Relaxed structures: Y2PtN2

One point defect at a time was put into Y2PtN2: N vacancy; Pt-on-Y antisite; Pt interstitial. The perfect cell has 25 atoms. Its lattice was held, and the atoms relaxed.

Y2PtN2 (I4/mmm), relaxed in r2SCAN:
{"group": "I4/mmm", "cell": {"a": 3.441, "c": 12.687}, "sites": [["N", "4e", 0, 0, 0.1651], ["Pt", "2a", 0, 0, 0], ["Y", "4e", 0, 0, 0.3458]]}

A neutral N vacancy in Y2PtN2 (I4/mmm), 25-atom cell, relaxed in r2SCAN:
{"group": "I4", "cell": {"a": 7.695, "c": 12.687}, "sites": [["N", "2a", 0, 0, 0.0379], ["N", "8c", 0.0997, 0.2963, 0.5316], ["N", "8c", 0.1002, 0.3, 0.8638], ["Pt", "2a", 0, 0, 0.2179], ["Pt", "8c", 0.1009, 0.3008, 0.6983], ["Y", "2a", 0, 0, 0.561], ["Y", "2a", 0, 0, 0.8546], ["Y", "8c", 0.1004, 0.2997, 0.0463], ["Y", "8c", 0.1042, 0.3072, 0.3509]]}

A neutral N vacancy in Y2PtN2 (I4/mmm), 25-atom cell, relaxed in PBEsol:
{"group": "I4", "cell": {"a": 7.641, "c": 12.552}, "sites": [["N", "2a", 0, 0, 0.0382], ["N", "8c", 0.0997, 0.2967, 0.5322], ["N", "8c", 0.1004, 0.3001, 0.8638], ["Pt", "2a", 0, 0, 0.2152], ["Pt", "8c", 0.1011, 0.3009, 0.6985], ["Y", "2a", 0, 0, 0.5597], ["Y", "2a", 0, 0, 0.8549], ["Y", "8c", 0.1003, 0.2999, 0.0462], ["Y", "8c", 0.1039, 0.3067, 0.3512]]}

A neutral Pt-on-Y antisite in Y2PtN2 (I4/mmm), 25-atom cell, relaxed in r2SCAN:
{"group": "I4", "cell": {"a": 7.695, "c": 12.687}, "sites": [["N", "2a", 0, 0, 0.0279], ["N", "2a", 0, 0, 0.3502], ["N", "8c", 0.0944, 0.2844, 0.54], ["N", "8c", 0.1016, 0.3028, 0.8677], ["Pt", "2a", 0, 0, 0.1903], ["Pt", "2a", 0, 0, 0.5366], ["Pt", "8c", 0.1002, 0.3022, 0.7017], ["Y", "2a", 0, 0, 0.8517], ["Y", "8c", 0.0964, 0.2967, 0.354], ["Y", "8c", 0.1103, 0.3003, 0.0475]]}

A neutral Pt-on-Y antisite in Y2PtN2 (I4/mmm), 25-atom cell, relaxed in PBEsol:
{"group": "I4", "cell": {"a": 7.641, "c": 12.552}, "sites": [["N", "2a", 0, 0, 0.029], ["N", "2a", 0, 0, 0.3516], ["N", "8c", 0.0947, 0.284, 0.54], ["N", "8c", 0.1014, 0.3026, 0.8674], ["Pt", "2a", 0, 0, 0.1914], ["Pt", "2a", 0, 0, 0.5346], ["Pt", "8c", 0.0995, 0.3006, 0.7015], ["Y", "2a", 0, 0, 0.8518], ["Y", "8c", 0.0968, 0.2971, 0.354], ["Y", "8c", 0.1087, 0.3005, 0.0475]]}

A neutral Pt interstitial in Y2PtN2 (I4/mmm), 25-atom cell, relaxed in r2SCAN:
{"group": "C2/m", "cell": {"a": 10.883, "b": 12.687, "c": 7.695, "beta": 135.0}, "sites": [["N", "4h", 0, 0.1635, 0.5], ["N", "8j", 0.1031, 0.3347, 0.9045], ["N", "8j", 0.2166, 0.165, 0.3259], ["Pt", "2a", 0, 0, 0], ["Pt", "2c", 0, 0, 0.5], ["Pt", "4i", 0.1079, 0.5, 0.9108], ["Pt", "4i", 0.2241, 0.5, 0.584], ["Y", "4h", 0, 0.3423, 0.5], ["Y", "8j", 0.102, 0.1572, 0.8952], ["Y", "8j", 0.2, 0.3431, 0.2971]]}

A neutral Pt interstitial in Y2PtN2 (I4/mmm), 25-atom cell, relaxed in PBEsol:
{"group": "C2/m", "cell": {"a": 10.806, "b": 12.552, "c": 7.641, "beta": 135.0}, "sites": [["N", "4h", 0, 0.1633, 0.5], ["N", "8j", 0.1027, 0.3352, 0.9038], ["N", "8j", 0.2161, 0.1643, 0.3255], ["Pt", "2a", 0, 0, 0], ["Pt", "2c", 0, 0, 0.5], ["Pt", "4i", 0.1086, 0.5, 0.9113], ["Pt", "4i", 0.2231, 0.5, 0.5822], ["Y", "4h", 0, 0.3422, 0.5], ["Y", "8j", 0.102, 0.1573, 0.8951], ["Y", "8j", 0.1998, 0.3429, 0.2965]]}
